Relaxed structures: TiGe2

Films of TiGe2 with (001) faces were cut to different thicknesses. Each has the bulk's composition, and bare surfaces. The in-plane lattice was held at the bulk's, and all atoms relaxed.

The (001) surface of TiGe2 (Fddd), 6.5 Å film, relaxed in r2SCAN (VASP):
9
Lattice="4.9948 -0.0067 0 -2.4423 4.357 0 0 0 17.3634" pbc="T T F"
Ge 2.511 1.496 6.388
Ge 0.042 2.854 6.388
Ti 0 0 6.557
Ge 1.274 0.714 8.682
Ti -1.221 2.178 8.682
Ge 1.278 3.636 8.682
Ti 1.276 2.175 10.806
Ge 3.8 0.74 10.975
Ge -1.247 3.611 10.975

The (001) surface of TiGe2 (Fddd), 8.7 Å film, relaxed in r2SCAN (VASP):
12
Lattice="4.9948 -0.0067 0 -2.4423 4.357 0 0 0 19.5452" pbc="T T F"
Ge 2.591 1.543 6.362
Ge -0.038 2.807 6.362
Ti 0 0 6.534
Ge 1.304 0.741 8.611
Ge 1.248 3.609 8.611
Ti -1.221 2.178 8.731
Ti 1.276 2.175 10.814
Ge 3.801 0.738 10.934
Ge -1.249 3.612 10.934
Ti 2.497 -0.003 13.011
Ge 0.094 1.546 13.183
Ge 2.459 2.804 13.183

The (001) surface of TiGe2 (Fddd), 10.9 Å film, relaxed in r2SCAN (VASP):
15
Lattice="4.9948 -0.0067 0 -2.4423 4.357 0 0 0 21.7269" pbc="T T F"
Ge 2.584 1.532 6.353
Ge -0.032 2.819 6.353
Ti 0 0 6.538
Ge 1.302 0.755 8.619
Ge 1.251 3.595 8.619
Ti -1.221 2.178 8.712
Ge 3.775 0.709 10.863
Ti 1.276 2.175 10.863
Ge -1.222 3.641 10.863
Ti 2.497 -0.003 13.015
Ge 0.024 1.505 13.108
Ge 2.529 2.846 13.108
Ti 0 0 15.189
Ge 2.476 1.347 15.374
Ge 0.076 3.003 15.374

The (001) surface of TiGe2 (Fddd), 13.1 Å film, relaxed in r2SCAN (VASP):
18
Lattice="4.9948 -0.0067 0 -2.4423 4.357 0 0 0 23.9086" pbc="T T F"
Ge 2.584 1.537 6.339
Ge -0.032 2.814 6.339
Ti 0 0 6.531
Ge 1.304 0.76 8.603
Ge 1.248 3.591 8.603
Ti -1.221 2.178 8.705
Ge 3.76 0.712 10.864
Ti 1.276 2.175 10.858
Ge -1.208 3.638 10.864
Ge 0.013 1.46 13.045
Ge 2.539 2.89 13.045
Ti 2.497 -0.003 13.051
Ti 0 0 15.203
Ge 2.47 1.412 15.305
Ge 0.083 2.938 15.305
Ti -1.221 2.178 17.377
Ge 1.19 0.635 17.569
Ge 1.363 3.715 17.569

The (001) surface of TiGe2 (Fddd), 13.1 Å film, relaxed in PBEsol (Quantum ESPRESSO):
18
Lattice="4.9418 -0.0005 0 -2.411 4.3137 0 0 0 23.9086" pbc="T T F"
Ge 2.535 1.497 6.378
Ge -0.004 2.816 6.378
Ti 0 0 6.544
Ge 1.272 0.75 8.629
Ge 1.259 3.564 8.629
Ti -1.205 2.157 8.703
Ge 3.714 0.718 10.865
Ti 1.265 2.157 10.864
Ge -1.183 3.596 10.865
Ti 2.471 0 13.045
Ge 0.022 1.439 13.043
Ge 2.509 2.875 13.043
Ti 0 0 15.206
Ge 2.464 1.407 15.28
Ge 0.067 2.907 15.28
Ti -1.205 2.157 17.365
Ge 1.201 0.66 17.531
Ge 1.329 3.654 17.531
